Relaxed structures from a DFT study of Sc on Zr's site in ZrSiO4 (I41/amd)

They can include metastable forms and reference structures, such as a clean host or a free molecule. Learned potentials proposed many of the starting structures, and made any amorphous part.

A periodic cell (O64ScSi16Zr15, net moment 1 μB), relaxed in HSE06:
96
Lattice="6.6226 -6.6226 5.988 6.6226 6.6226 5.988 -6.6226 -6.6226 5.988" pbc="T T T"
O -1.216 -1.666 2.662
O 1.217 -1.666 2.662
Si 0 -1.656 3.738
Zr 3.303 1.647 3.731
O 3.321 -2.873 4.161
O 3.314 -0.44 4.159
O 0 -2.882 4.806
O 0 -0.44 4.813
Si 3.324 -1.656 5.244
Zr 0 -4.971 5.272
O 2.115 1.657 5.65
O -4.526 -4.977 5.654
O -2.094 -4.968 5.658
O 2.095 -4.968 5.658
O 4.526 -4.977 5.654
O 4.566 1.618 5.699
O 2.09 -1.659 6.303
O 4.523 -1.647 6.328
Si -3.313 -4.971 6.733
Si 3.313 -4.971 6.733
Sc 6.623 -1.793 6.717
Zr 0 -1.646 6.732
Si 3.316 1.651 6.742
Zr 6.623 4.99 6.72
O 6.623 -3.797 7.143
O 0.001 -3.746 7.146
O 6.623 2.874 7.133
O 0.001 -6.176 7.157
O 6.623 -6.206 7.163
O 6.623 0.428 7.242
O -3.314 -6.186 7.81
O 3.314 -6.186 7.81
O -3.317 -3.76 7.812
O 3.317 -3.76 7.812
O 3.304 0.443 7.822
O 3.311 2.872 7.809
Zr -3.302 -8.28 8.234
Zr 3.302 -8.281 8.235
Si 0 -4.956 8.223
Si 6.623 -4.986 8.232
Zr 3.332 -1.659 8.218
Si 6.623 1.763 8.283
O -1.214 -8.268 8.649
O 1.214 -8.267 8.649
O -1.217 -1.646 8.641
O 1.218 -1.646 8.641
O 5.391 -1.653 8.678
O 7.854 -1.652 8.679
O 5.409 -4.976 9.312
O 7.837 -4.977 9.313
O -1.22 -4.945 9.295
O 1.221 -4.945 9.295
O 5.394 1.678 9.302
O 7.852 1.677 9.301
Si 0 -8.259 9.741
Zr 3.321 -4.975 9.72
Si 0 -1.641 9.714
Si 6.623 -1.649 9.725
Zr 3.281 1.653 9.733
Zr 9.966 1.653 9.733
O 3.302 -9.496 10.149
O 3.309 -7.063 10.147
O 3.298 -2.887 10.159
O 9.948 -2.887 10.159
O 3.312 -0.441 10.153
O 9.935 -0.441 10.152
O 0 -9.51 10.77
O 0 -7.021 10.783
O 0 -2.863 10.787
O 6.623 -2.867 10.809
O 0 -0.431 10.8
O 6.623 -0.426 10.806
Zr 0 -11.568 11.226
Si 3.3 -8.278 11.231
Zr 0.001 -4.955 11.152
Zr 6.623 -4.961 11.226
Si 3.311 -1.661 11.223
Si 9.935 -1.661 11.223
O 4.51 -4.965 11.638
O 2.058 -5.004 11.687
O 2.101 -8.269 12.316
O 4.534 -8.282 12.291
O 2.095 -1.659 12.301
O 4.528 -1.658 12.3
O 8.718 -1.657 12.3
O 11.151 -1.659 12.301
Si 3.308 -4.972 12.729
Zr 6.623 -1.656 12.729
O 6.623 -6.172 13.131
O 6.624 -3.749 13.139
O 3.319 -6.18 13.81
O 3.312 -3.75 13.797
Zr 3.291 -8.282 14.205
Si 6.623 -4.963 14.215
O 5.408 -4.97 15.289
O 7.838 -4.97 15.289

A periodic cell (O64ScSi16Zr15, charge +1), relaxed in DD-RSH-CAM:
96
Lattice="6.6226 -6.6226 5.988 6.6226 6.6226 5.988 -6.6226 -6.6226 5.988" pbc="T T T"
O -1.194 -1.684 2.664
O 1.221 -1.658 2.704
Si -0.009 -1.669 3.757
Zr 3.311 1.638 3.757
O 3.314 -2.85 4.164
O 3.301 -0.444 4.175
O -0.05 -2.862 4.856
O -0.058 -0.477 4.852
Zr -0.006 -4.98 5.236
Si 3.29 -1.653 5.248
O 2.093 -4.92 5.649
O 4.512 -4.952 5.651
O -4.52 -4.941 5.674
O -2.105 -4.941 5.67
O 2.111 1.647 5.669
O 4.532 1.637 5.658
O 2.068 -1.664 6.314
O 4.482 -1.623 6.329
Si 3.305 -4.938 6.723
Zr 0.047 -1.672 6.737
Si 3.326 1.644 6.74
Si -3.311 -4.941 6.753
Zr 6.662 4.975 6.767
Sc 6.429 -1.748 6.888
O 6.581 0.463 7.096
O 0.036 -6.186 7.157
O 6.627 -6.202 7.183
O -0.034 -3.762 7.186
O 6.626 -3.789 7.171
O 6.636 2.873 7.166
O -3.293 -6.16 7.825
O 3.304 -6.156 7.772
O -3.337 -3.741 7.849
O 3.319 -3.734 7.814
O 3.305 0.442 7.825
O 3.347 2.857 7.806
Zr 3.358 -8.272 8.173
Si 0.014 -4.988 8.246
Si 6.633 -4.982 8.249
Si 6.609 1.627 8.218
Zr -3.3 -8.264 8.258
Zr 3.319 -1.637 8.263
O 1.254 -8.426 8.574
O -1.181 -1.66 8.642
O 7.874 -1.671 8.628
O -1.162 -8.19 8.727
O 1.226 -1.663 8.655
O 5.41 -1.672 8.721
O 1.226 -4.953 9.318
O 5.424 -4.962 9.325
O 7.835 -4.996 9.334
O 5.406 1.641 9.31
O 7.815 1.645 9.304
O -1.166 -5.057 9.363
Si 0.093 -8.483 9.668
Zr 3.33 -4.916 9.709
Si 0.025 -1.653 9.732
Si 6.673 -1.668 9.728
Zr 3.3 1.658 9.736
Zr 9.93 1.682 9.729
O 3.365 -7.014 10.024
O 3.227 -9.459 10.119
O 9.994 -2.865 10.19
O 3.32 -2.842 10.174
O 3.316 -0.433 10.176
O 9.973 -0.441 10.185
O -0.083 -9.597 10.764
O 0.602 -7.256 10.803
O 0.017 -2.861 10.813
O 6.676 -2.869 10.816
O 0.018 -0.461 10.814
O 6.67 -0.458 10.803
Si 3.162 -8.184 11.072
Zr -0.012 -11.617 11.246
Zr 6.62 -4.979 11.239
Zr 0.031 -4.878 11.269
Si 9.977 -1.651 11.254
Si 3.335 -1.638 11.255
O 1.567 -7.863 11.671
O 2.115 -4.952 11.655
O 4.523 -4.984 11.661
O 8.757 -1.651 12.295
O 11.185 -1.652 12.316
O 2.129 -1.646 12.335
O 4.547 -1.645 12.331
O 4.061 -8.256 12.37
Si 3.318 -4.967 12.741
Zr 6.647 -1.665 12.7
O 6.621 -6.208 13.143
O 6.595 -3.78 13.149
O 3.261 -6.172 13.827
O 3.334 -3.747 13.812
Si 6.614 -4.998 14.222
Zr 3.355 -8.263 14.366
O 5.399 -5.024 15.284
O 7.828 -4.985 15.291

A periodic cell (O64ScSi16Zr15, charge -1), relaxed in DD-RSH-CAM:
96
Lattice="6.6226 -6.6226 5.988 6.6226 6.6226 5.988 -6.6226 -6.6226 5.988" pbc="T T T"
O -1.21 -1.657 2.667
O 1.211 -1.656 2.669
Si 0 -1.657 3.741
Zr 3.314 1.657 3.743
O 3.31 -2.864 4.16
O 3.31 -0.449 4.159
O 0 -2.866 4.816
O 0 -0.447 4.815
Zr 0 -4.971 5.234
Si 3.312 -1.656 5.245
O -4.512 -4.973 5.657
O -2.099 -4.968 5.663
O 2.101 -4.968 5.662
O 4.513 -4.973 5.657
O 2.099 1.654 5.661
O 4.513 1.659 5.657
O 2.088 -1.656 6.307
O 4.499 -1.656 6.326
Si -3.31 -4.97 6.736
Si 3.31 -4.969 6.736
Zr 0 -1.654 6.743
Sc 6.623 -1.656 6.734
Si 3.309 1.656 6.735
Zr 6.624 4.966 6.729
O 6.624 -3.781 7.146
O 6.623 0.469 7.146
O 0.001 -6.174 7.159
O 6.623 -6.191 7.164
O 0 -3.76 7.155
O 6.622 2.877 7.165
O -3.311 -6.18 7.81
O 3.312 -6.18 7.81
O -3.306 -3.767 7.815
O 3.307 -3.767 7.815
O 3.307 0.454 7.815
O 3.312 2.866 7.809
Zr -3.308 -8.281 8.234
Zr 3.308 -8.28 8.239
Si 0.001 -4.965 8.235
Si 6.623 -4.967 8.227
Zr 3.352 -1.656 8.218
Si 6.623 1.655 8.229
O -1.209 -8.278 8.64
O 1.209 -8.279 8.639
O -1.211 -1.657 8.654
O 1.212 -1.657 8.653
O 5.391 -1.656 8.703
O 7.855 -1.656 8.702
O -1.213 -4.962 9.302
O 1.214 -4.962 9.302
O 5.415 -4.969 9.312
O 7.831 -4.97 9.312
O 5.414 1.656 9.312
O 7.832 1.656 9.312
Si 0 -8.279 9.729
Zr 3.311 -4.965 9.732
Si 0 -1.656 9.73
Si 6.623 -1.657 9.732
Zr 3.308 1.653 9.731
Zr 9.938 1.653 9.728
O 3.314 -9.488 10.149
O 3.313 -7.07 10.148
O 3.305 -2.869 10.156
O 9.94 -2.87 10.157
O 3.306 -0.443 10.156
O 9.941 -0.443 10.157
O 0 -9.513 10.756
O 0.001 -7.046 10.758
O 0 -2.868 10.806
O 6.624 -2.866 10.82
O 0 -0.446 10.807
O 6.623 -0.447 10.82
Zr 0.001 -11.551 11.24
Si 3.311 -8.279 11.232
Zr 0.001 -5.008 11.239
Zr 6.621 -4.965 11.225
Si 3.31 -1.657 11.224
Si 9.936 -1.657 11.224
O 2.11 -4.963 11.645
O 4.523 -4.968 11.651
O 2.125 -8.28 12.313
O 4.534 -8.28 12.295
O 2.105 -1.656 12.304
O 4.518 -1.656 12.3
O 8.729 -1.656 12.301
O 11.141 -1.657 12.305
Si 3.313 -4.966 12.724
Zr 6.622 -1.658 12.723
O 6.624 -6.175 13.143
O 6.623 -3.761 13.148
O 3.315 -6.169 13.803
O 3.311 -3.756 13.798
Zr 3.272 -8.279 14.206
Si 6.623 -4.97 14.224
O 5.41 -4.974 15.291
O 7.836 -4.974 15.291

A periodic cell (O64ScSi16Zr15, net moment 1 μB), relaxed in DD-RSH-CAM:
96
Lattice="6.6226 -6.6226 5.988 6.6226 6.6226 5.988 -6.6226 -6.6226 5.988" pbc="T T T"
O -1.208 -1.666 2.664
O 1.209 -1.666 2.664
Si 0 -1.653 3.741
Zr 3.299 1.65 3.734
O 3.323 -2.866 4.161
O 3.317 -0.448 4.16
O 0 -2.871 4.808
O 0 -0.443 4.813
Si 3.323 -1.657 5.244
Zr 0 -4.969 5.27
O -4.52 -4.977 5.654
O -2.104 -4.97 5.663
O 2.104 -4.97 5.662
O 4.521 -4.977 5.654
O 4.564 1.622 5.694
O 2.124 1.656 5.651
O 2.097 -1.657 6.302
O 4.514 -1.655 6.327
Si -3.315 -4.972 6.734
Si 3.316 -4.972 6.734
Sc 6.623 -1.818 6.72
Zr 0.001 -1.643 6.729
Si 3.323 1.652 6.737
Zr 6.623 4.99 6.722
O 0 -3.755 7.142
O 6.623 -3.816 7.141
O 6.623 2.87 7.136
O 0.001 -6.168 7.154
O 6.623 -6.207 7.167
O 6.623 0.435 7.262
O -3.316 -6.179 7.812
O 3.317 -6.179 7.812
O -3.319 -3.77 7.814
O 3.319 -3.77 7.814
O 3.32 0.452 7.819
O 3.313 2.864 7.807
Zr -3.305 -8.283 8.235
Zr 3.305 -8.283 8.235
Si 0 -4.955 8.218
Si 6.623 -4.994 8.234
Zr 3.341 -1.661 8.219
Si 6.623 1.797 8.305
O -1.205 -8.267 8.648
O 1.206 -8.267 8.648
O -1.21 -1.644 8.639
O 1.21 -1.644 8.639
O 5.397 -1.662 8.682
O 7.849 -1.662 8.682
O 5.416 -4.979 9.312
O 7.83 -4.979 9.312
O -1.21 -4.945 9.291
O 1.211 -4.945 9.291
O 5.399 1.692 9.308
O 7.847 1.692 9.308
Si 0 -8.257 9.74
Zr 3.324 -4.972 9.722
Si 6.623 -1.652 9.724
Si 0 -1.641 9.71
Zr 3.283 1.653 9.733
Zr 9.963 1.653 9.733
O 3.3 -9.489 10.149
O 3.306 -7.07 10.148
O 3.296 -2.88 10.159
O 9.95 -2.88 10.159
O 3.31 -0.447 10.153
O 9.936 -0.447 10.153
O 0 -9.502 10.77
O 0 -7.024 10.779
O 0 -2.856 10.781
O 6.623 -2.861 10.813
O 0 -0.439 10.797
O 6.623 -0.435 10.804
Zr 0 -4.948 11.136
Zr 0 -11.574 11.222
Si 3.301 -8.279 11.232
Zr 6.623 -4.959 11.227
Si 3.31 -1.66 11.223
Si 9.936 -1.661 11.223
O 4.499 -4.967 11.639
O 2.06 -5.001 11.682
O 2.109 -8.278 12.315
O 4.527 -8.28 12.29
O 2.101 -1.658 12.3
O 4.519 -1.657 12.301
O 8.727 -1.656 12.301
O 11.146 -1.658 12.3
Si 3.301 -4.97 12.725
Zr 6.623 -1.659 12.723
O 6.623 -6.163 13.13
O 6.623 -3.756 13.14
O 3.303 -6.171 13.807
O 3.31 -3.758 13.795
Zr 3.282 -8.284 14.206
Si 6.623 -4.963 14.214
O 5.415 -4.971 15.287
O 7.831 -4.971 15.288
